Computed properties of GdSH (P-6m2)

GdSH was derived from HoSeH (P-6m2) by replacing Se by S, then replacing Ho by Y, then replacing Y by Gd.

The geometry is from PBEsol (VASP, 520 eV cutoff) under symmetry constraints. Single-point runs followed with the hybrid HSE06 (VASP) and PBEsol+SOC (VASP).

Computing times, on virtual CPUs of a shared Intel Xeon server
Method | k-points | One run
PBEsol (VASP) | 12×12×10 | 1.7 min on 2 CPUs
PBEsol+SOC (VASP) | 12×12×10 | 5.5 min on 2 CPUs
r2SCAN (VASP) | 12×12×10 | 2.9 min on 2 CPUs
SCAN+rVV10 (VASP) | 12×12×10 | 1.7 min on 6 CPUs
HSE06 (VASP) | 12×12×10 | 25 min on 16 CPUs
DD-r2SCANH (VASP) | 7×7×6 | 7.4 min on 16 CPUs
One run is the wall time to compute the 3-atom cell from scratch, at fixed geometry with those k-points, plus any analysis of its bands, orbitals and charges, which differs between methods. HSE06 (VASP) takes its exact exchange from every second k-point along each axis. One run of DD-r2SCANH (VASP) leaves out the run for its permittivity.

The formation energy's elemental references include the S8 molecule. PBEsol: Without U the 4f levels lie too near the Fermi level. HSE06: An open 4f shell can settle in one of several states. PBEsol+SOC: Without U the 4f levels lie too near the Fermi level; the spins' axis needn't be the easy one; such a functional's orbital moments tend to be too small, by 30 to 50% in metallic Fe and Co and several times over in CoO; the orbital moments and any gap depend on which of an open shell's states the run finds, which needn't be the lowest. Bulk GdSH was computed with parallel spins. At its relaxed geometry under PBEsol, the lower of two antiparallel starts ends within 15 meV per magnetic atom, so the true order is left open.

Property | Method and value
Band gap (eV) | PBEsol gives 0.50, HSE06 gives 1.99, PBEsol+SOC gives 0.45
Formation energy (eV/atom) | PBEsol gives −1.642
Spin moment per atom (μB) | PBEsol gives 2.33, HSE06 gives 2.33, PBEsol+SOC gives 2.32
Volume per atom (Å³) | PBEsol gives 15.02

In PBEsol the valence edge is mainly S p and H s; the conduction edge is mainly Gd f.

At 0 K, r2SCAN in the program VASP finds no imaginary vibration at the zone centre.

The crystal is hexagonal (P-6m2). Its primitive cell in fractional coordinates:
a, b, c = 3.745, 3.745, 3.709 Å; α, β, γ = 90°, 90°, 120°
H 0.3333 0.6667 0
S 0.6667 0.3333 0.5
Gd 0 0 0